Relaxed structures: La4Ga2Al

Films of La4Ga2Al with (10-11) faces were cut to different thicknesses. Each has the bulk's composition, and bare surfaces. Indices refer to the conventional cell of the ordered crystal (R-3m). The in-plane lattice was held at the bulk's, and all atoms relaxed.

La4Ga2Al (R-3m), relaxed in r2SCAN+D3(BJ):
{"group": "R-3m", "cell": {"a": 5.241, "c": 25.549}, "sites": [["Al", "3a", 0, 0, 0], ["Ga", "6c", 0, 0, 0.2514], ["La", "6c", 0, 0, 0.1296], ["La", "6c", 0, 0, 0.3809]]}

The (10-11) surface of La4Ga2Al (R-3m), 4.4 Å film, relaxed in r2SCAN:
7
Lattice="9.1115 0.007 0 -1.5345 5.0534 0 0 0 16.3732" pbc="T T F"
La 6.747 4.809 6.373
La 4.566 1.387 7.267
Ga 1.548 0.47 7.966
Al 7.575 2.3 8.187
Ga 4.491 4.123 8.407
La 1.472 3.207 9.106
La 6.868 4.845 10

The (10-11) surface of La4Ga2Al (R-3m), 4.4 Å film, relaxed in PBEsol:
7
Lattice="8.9152 -0.0005 0 -1.5055 4.958 0 0 0 16.3732" pbc="T T F"
La 6.555 4.698 6.39
La 4.477 1.36 7.202
Ga 1.542 0.468 7.873
Al 7.41 2.25 8.187
Ga 4.362 4.032 8.5
La 1.427 3.141 9.171
La 6.76 4.76 9.983

The (10-11) surface of La4Ga2Al (R-3m), 4.4 Å film, relaxed in r2SCAN+D3(BJ):
7
Lattice="9.0399 0.0053 0 -1.5233 5.0167 0 0 0 16.3732" pbc="T T F"
La 6.716 4.779 6.358
La 4.526 1.374 7.181
Ga 1.549 0.47 7.982
Al 7.515 2.282 8.187
Ga 4.441 4.088 8.392
La 1.464 3.184 9.192
La 6.791 4.802 10.015

The (10-11) surface of La4Ga2Al (R-3m), 8.8 Å film, relaxed in r2SCAN:
14
Lattice="9.1115 0.007 0 -1.5345 5.0534 0 0 0 20.7906" pbc="T T F"
La 6.085 4.607 6.556
Ga 1.261 0.383 7.293
La 4.384 1.331 7.697
Al 7.611 2.311 7.892
La 1.409 3.188 8.69
Ga 4.399 4.096 9.148
La 7.527 5.045 10.091
La 6.086 1.848 10.7
Ga 0.102 2.791 11.642
La 3.093 3.699 12.1
Al 6.002 4.582 12.899
La 1.652 0.502 13.094
Ga 4.776 1.45 13.498
La 7.528 2.286 14.235

The (10-11) surface of La4Ga2Al (R-3m), 8.8 Å film, relaxed in PBEsol:
14
Lattice="8.9152 -0.0005 0 -1.5055 4.958 0 0 0 20.7906" pbc="T T F"
La 5.75 4.453 6.625
Ga 1.128 0.343 7.259
La 4.151 1.261 7.899
Al 7.394 2.245 7.938
La 1.4 3.133 8.626
Ga 4.326 4.021 9.274
La 7.383 4.949 10.045
La 5.931 1.801 10.745
Ga 0.073 2.73 11.517
La 2.999 3.618 12.165
La 1.753 0.532 12.892
Al 5.92 4.505 12.852
Ga 4.776 1.45 13.532
La 7.565 2.297 14.165

The (10-11) surface of La4Ga2Al (R-3m), 8.8 Å film, relaxed in r2SCAN+D3(BJ):
14
Lattice="9.0399 0.0053 0 -1.5233 5.0167 0 0 0 20.7906" pbc="T T F"
La 5.962 4.55 6.549
Ga 1.2 0.364 7.275
La 4.296 1.304 7.745
Al 7.53 2.287 7.882
La 1.397 3.164 8.664
Ga 4.363 4.064 9.184
La 7.467 5.007 10.084
La 6.038 1.833 10.707
Ga 0.102 2.771 11.607
La 3.068 3.671 12.127
Al 5.975 4.554 12.909
La 1.692 0.514 13.046
Ga 4.788 1.454 13.516
La 7.543 2.29 14.241

The (10-11) surface of La4Ga2Al (R-3m), 13.3 Å film, relaxed in r2SCAN:
21
Lattice="9.1115 0.007 0 -1.5345 5.0534 0 0 0 25.2081" pbc="T T F"
La 6.063 4.601 6.403
Ga 1.246 0.378 7.102
La 4.31 1.309 7.671
Al 7.479 2.271 7.889
La 1.38 3.179 8.465
Ga 4.443 4.109 9.025
La 0.027 0.008 9.924
La 5.959 1.809 10.879
Ga -0.003 2.759 11.538
La 2.947 3.655 11.868
Al 6.038 4.593 12.604
La 1.552 0.471 13.341
Ga 4.502 1.367 13.67
La 7.652 2.324 14.33
La 4.472 4.118 15.284
Ga 0.057 0.017 16.184
La 3.119 0.947 16.744
Al 6.132 1.862 17.319
La 0.19 2.817 17.537
Ga 3.254 3.748 18.106
La 6.014 4.586 18.805

The (10-11) surface of La4Ga2Al (R-3m), 13.3 Å film, relaxed in PBEsol:
21
Lattice="8.9152 -0.0005 0 -1.5055 4.958 0 0 0 25.2081" pbc="T T F"
La 5.828 4.477 6.525
Ga 1.191 0.362 7.143
La 4.176 1.268 7.811
Al 7.344 2.23 7.994
La 1.419 3.138 8.547
Ga 4.4 4.044 9.171
La 0.077 0.024 9.951
La 5.808 1.764 10.902
Ga -0.068 2.687 11.531
La 2.847 3.572 11.931
Al 5.904 4.5 12.604
La 1.552 0.471 13.277
Ga 4.467 1.356 13.677
La 7.506 2.279 14.307
La 4.322 4.02 15.257
Ga 8.914 -0.001 16.037
La 2.981 0.905 16.661
Al 5.971 1.813 17.215
La 0.223 2.775 17.397
Ga 3.208 3.682 18.065
La 5.981 4.524 18.683

The (10-11) surface of La4Ga2Al (R-3m), 13.3 Å film, relaxed in r2SCAN+D3(BJ):
21
Lattice="9.0399 0.0053 0 -1.5233 5.0167 0 0 0 25.2081" pbc="T T F"
La 5.98 4.555 6.402
Ga 1.214 0.369 7.104
La 4.25 1.29 7.698
Al 7.417 2.252 7.904
La 1.38 3.159 8.48
Ga 4.422 4.082 9.046
La 0.036 0.011 9.932
La 5.898 1.791 10.883
Ga -0.017 2.734 11.541
La 2.913 3.624 11.876
Al 5.99 4.559 12.604
La 1.55 0.471 13.332
Ga 4.481 1.361 13.667
La 7.606 2.309 14.325
La 4.427 4.084 15.276
Ga 0.042 0.013 16.162
La 3.083 0.936 16.728
Al 6.087 1.848 17.304
La 0.214 2.804 17.51
Ga 3.25 3.726 18.104
La 6 4.562 18.807
